Relaxed structures: Ir4PtAl5

Films of Ir4PtAl5 with (110) faces were cut to different thicknesses. Each has the bulk's composition, and bare surfaces. The in-plane lattice was held at the bulk's, and all atoms relaxed.

Ir4PtAl5 (P4/mmm), relaxed in PBEsol:
{"group": "P4/mmm", "cell": {"a": 2.926, "c": 15.875}, "sites": [["Al", "1d", 0.5, 0.5, 0.5], ["Al", "2h", 0.5, 0.5, 0.1075], ["Al", "2h", 0.5, 0.5, 0.3049], ["Ir", "2g", 0, 0, 0.2069], ["Ir", "2g", 0, 0, 0.4031], ["Pt", "1a", 0, 0, 0]]}

The (110) surface of Ir4PtAl5 (P4/mmm), 4.1 Å film, relaxed in r2SCAN:
20
Lattice="15.8251 0 0 0 4.1531 0 0 0 15.069" pbc="T T F"
Al 1.666 0 6.488
Al 4.77 0 6.498
Al 7.913 0 6.495
Al 11.055 0 6.498
Al 14.159 0 6.488
Pt 0 2.077 6.495
Ir 3.174 2.077 6.503
Ir 6.336 2.077 6.514
Ir 9.489 2.077 6.514
Ir 12.651 2.077 6.503
Pt 0 0 8.574
Ir 3.174 0 8.566
Ir 6.336 0 8.555
Ir 9.489 0 8.555
Ir 12.651 0 8.566
Al 1.666 2.077 8.581
Al 4.77 2.077 8.571
Al 7.913 2.077 8.574
Al 11.055 2.077 8.571
Al 14.159 2.077 8.581

The (110) surface of Ir4PtAl5 (P4/mmm), 4.1 Å film, relaxed in PBEsol:
20
Lattice="15.8748 0 0 0 4.138 0 0 0 15.069" pbc="T T F"
Al 1.669 0 6.462
Al 4.784 0 6.471
Al 7.937 0 6.47
Al 11.091 0 6.471
Al 14.206 0 6.462
Pt 0 2.069 6.517
Ir 3.184 2.069 6.521
Ir 6.356 2.069 6.532
Ir 9.519 2.069 6.532
Ir 12.691 2.069 6.521
Ir 3.184 0 8.548
Ir 6.356 0 8.537
Ir 9.519 0 8.537
Ir 12.691 0 8.548
Pt 0 0 8.552
Al 1.669 2.069 8.607
Al 4.784 2.069 8.598
Al 7.937 2.069 8.599
Al 11.091 2.069 8.598
Al 14.206 2.069 8.607

The (110) surface of Ir4PtAl5 (P4/mmm), 6.2 Å film, relaxed in r2SCAN:
30
Lattice="15.8251 0 0 0 4.1531 0 0 0 17.138" pbc="T T F"
Al 1.673 0 6.404
Al 4.8 0 6.398
Al 7.913 0 6.389
Al 11.025 0 6.398
Al 14.152 0 6.404
Pt 0 2.077 6.582
Ir 3.225 2.077 6.555
Ir 6.359 2.077 6.558
Ir 9.466 2.077 6.558
Ir 12.6 2.077 6.555
Pt 0 0 8.569
Ir 3.222 0 8.569
Ir 6.356 0 8.569
Ir 9.469 0 8.569
Ir 12.603 0 8.569
Al 1.679 2.077 8.569
Al 4.795 2.077 8.569
Al 7.913 2.077 8.569
Al 11.03 2.077 8.569
Al 14.147 2.077 8.569
Pt 0 2.077 10.556
Ir 3.225 2.077 10.583
Ir 6.359 2.077 10.58
Ir 9.466 2.077 10.58
Ir 12.6 2.077 10.583
Al 1.673 0 10.734
Al 4.8 0 10.74
Al 7.913 0 10.749
Al 11.025 0 10.74
Al 14.152 0 10.734

The (110) surface of Ir4PtAl5 (P4/mmm), 6.2 Å film, relaxed in PBEsol:
30
Lattice="15.8748 0 0 0 4.138 0 0 0 17.138" pbc="T T F"
Al 1.701 0 6.438
Al 4.85 0 6.385
Al 7.937 0 6.364
Al 11.025 0 6.385
Al 14.174 0 6.438
Pt 0 2.069 6.622
Ir 3.281 2.069 6.572
Ir 6.399 2.069 6.559
Ir 9.476 2.069 6.559
Ir 12.594 2.069 6.572
Pt 0 0 8.569
Ir 3.275 0 8.569
Ir 6.397 0 8.569
Ir 9.477 0 8.569
Ir 12.599 0 8.569
Al 1.707 2.069 8.569
Al 4.845 2.069 8.569
Al 7.937 2.069 8.569
Al 11.03 2.069 8.569
Al 14.167 2.069 8.569
Pt 0 2.069 10.516
Ir 3.281 2.069 10.566
Ir 6.399 2.069 10.579
Ir 9.476 2.069 10.579
Ir 12.594 2.069 10.566
Al 1.701 0 10.7
Al 14.174 0 10.7
Al 4.85 0 10.753
Al 7.937 0 10.774
Al 11.025 0 10.753

The (110) surface of Ir4PtAl5 (P4/mmm), 8.3 Å film, relaxed in r2SCAN:
40
Lattice="15.8251 0 0 0 4.1531 0 0 0 19.207" pbc="T T F"
Al 7.913 0 6.339
Al 1.686 0 6.428
Al 4.829 0 6.354
Al 10.997 0 6.354
Al 14.139 0 6.428
Ir 3.258 2.077 6.548
Ir 6.369 2.077 6.531
Ir 9.456 2.077 6.531
Ir 12.567 2.077 6.548
Pt 0 2.077 6.635
Al 1.716 2.077 8.541
Al 4.835 2.077 8.529
Al 7.913 2.077 8.524
Al 10.99 2.077 8.529
Al 14.109 2.077 8.541
Pt 0 0 8.64
Ir 3.291 0 8.601
Ir 6.382 0 8.592
Ir 9.443 0 8.592
Ir 12.534 0 8.601
Pt 0 2.077 10.567
Ir 3.291 2.077 10.606
Ir 6.382 2.077 10.615
Ir 9.443 2.077 10.615
Ir 12.534 2.077 10.606
Al 1.716 0 10.666
Al 4.835 0 10.678
Al 7.913 0 10.683
Al 10.99 0 10.678
Al 14.109 0 10.666
Pt 0 0 12.572
Ir 3.258 0 12.659
Ir 6.369 0 12.676
Ir 9.456 0 12.676
Ir 12.567 0 12.659
Al 1.686 2.077 12.779
Al 14.139 2.077 12.779
Al 4.829 2.077 12.853
Al 7.913 2.077 12.869
Al 10.997 2.077 12.853

The (110) surface of Ir4PtAl5 (P4/mmm), 8.3 Å film, relaxed in PBEsol:
40
Lattice="15.8748 0 0 0 4.138 0 0 0 19.207" pbc="T T F"
Al 4.86 0 6.345
Al 7.937 0 6.323
Al 11.014 0 6.345
Al 1.698 0 6.453
Al 14.176 0 6.453
Ir 6.401 2.069 6.537
Ir 9.474 2.069 6.537
Ir 3.297 2.069 6.564
Ir 12.578 2.069 6.564
Pt 0 2.069 6.674
Al 4.867 2.069 8.537
Al 7.937 2.069 8.531
Al 11.008 2.069 8.537
Ir 3.32 0 8.603
Ir 6.411 0 8.59
Ir 9.464 0 8.59
Ir 12.555 0 8.603
Al 1.735 2.069 8.551
Al 14.139 2.069 8.551
Pt 0 0 8.65
Pt 0 2.069 10.557
Ir 3.32 2.069 10.604
Ir 6.411 2.069 10.617
Ir 9.464 2.069 10.617
Ir 12.555 2.069 10.604
Al 1.735 0 10.656
Al 4.867 0 10.67
Al 7.937 0 10.676
Al 11.008 0 10.67
Al 14.139 0 10.656
Pt 0 0 12.533
Ir 3.297 0 12.643
Ir 12.578 0 12.643
Ir 6.401 0 12.67
Ir 9.474 0 12.67
Al 1.698 2.069 12.754
Al 14.176 2.069 12.754
Al 4.86 2.069 12.862
Al 7.937 2.069 12.884
Al 11.014 2.069 12.862
